Computed properties of SbGaCl6 (R-3)

This crystal was built from InGaF6 (R-3) by replacing In by Sb, then replacing F by Cl.

How was it computed?
r2SCAN: meta-GGA DFT (VASP), gave the structure
HSE06: hybrid DFT (VASP), at the r2SCAN geometry
PBEsol: plane-wave DFT (GPAW), relaxed for itself

Computing times, on virtual CPUs of a shared AMD EPYC server
Method | k-points | One run
r2SCAN (VASP) | 4×4×4 | not given
PBEsol (GPAW) | 4×4×4 | 2.3 min on 2 CPUs
MVS (VASP) | 4×4×4 | not given
HSE06 (VASP) | 6×6×6 | not given
HSE06+BSE (VASP) | 6×6×6 | not given
One run is the wall time to compute the 8-atom cell from scratch, at fixed geometry with those k-points, plus any analysis of its bands, orbitals and charges, which differs between methods. HSE06 (VASP) takes its exact exchange from every second k-point along each axis. The time of a method with +BSE in its name includes its semilocal bands and screening, but not the run whose gap it borrows.

A machine-learned potential finds that this structure, once disturbed, distorts and gains at least 95 meV per atom. Spin-orbit coupling is left out of the properties listed below, though the crystal holds Sb.

What does the calculation predict?
Method | Band gap (eV) | Formation energy (eV/atom) | Volume per atom (Å³) | Harmonic-mean electron mass (m_e)
r2SCAN | 2.32 | −1.041 | 24.45 | 0.850
HSE06 | 2.91 | n/a | n/a | n/a
PBEsol | 1.96 | −0.963 | 24.02 | 0.956

In r2SCAN the gap is indirect; the valence edge is mainly Cl p; the conduction edge is mainly Ga s, Cl p and Sb p. The machine-learned potential SevenNet-0 disagrees on the volume per atom, giving 26.73 Å³. Excitons were added by the Bethe-Salpeter equation (HSE06+BSE, in VASP), on r2SCAN bands moved rigidly to the gap of HSE06. In tests, such excitons' binding energies lay 10 to 90% above those of published calculations. The ions are held still. In a polar crystal their screening weakens the real binding, at times severalfold if it is well under 1 eV. The equation's k-mesh and limited bands can put its refractive index 5% off, or 10% near the absorption edge. HSE06's gap is often 1 to 3 eV too narrow in a wide-gap crystal, and about 1 eV in a thin film, which puts the excitons too low by as much, and an index up to 15% too high. In HSE06+BSE, the lowest direct exciton's binding energy is 0.46 eV, the lowest bright exciton's energy is 2.71 eV and the mean refractive index at 589 nm is 2.54. The binding energy counts from the smallest direct gap, and that exciton is bright.

What is known of its stability?
At 0 K, the machine-learned potential SevenNet-0 finds it unstable, with imaginary vibration at the zone centre (down to 71i cm⁻¹).

Where are the atoms?
The crystal is trigonal (R-3). Its primitive cell in JSON:
{"lattice_angstrom": [[3.1372, 1.8112, 5.7368], [-3.1372, 1.8112, 5.7368], [0.0, -3.6225, 5.7368]], "species": ["Cl", "Cl", "Cl", "Cl", "Cl", "Cl", "Ga", "Sb"], "fractional": [[0.1046, 0.4304, 0.7288], [0.8954, 0.5696, 0.2712], [0.4304, 0.7288, 0.1046], [0.5696, 0.2712, 0.8954], [0.7288, 0.1046, 0.4304], [0.2712, 0.8954, 0.5696], [0.5, 0.5, 0.5], [0.0, 0.0, 0.0]]}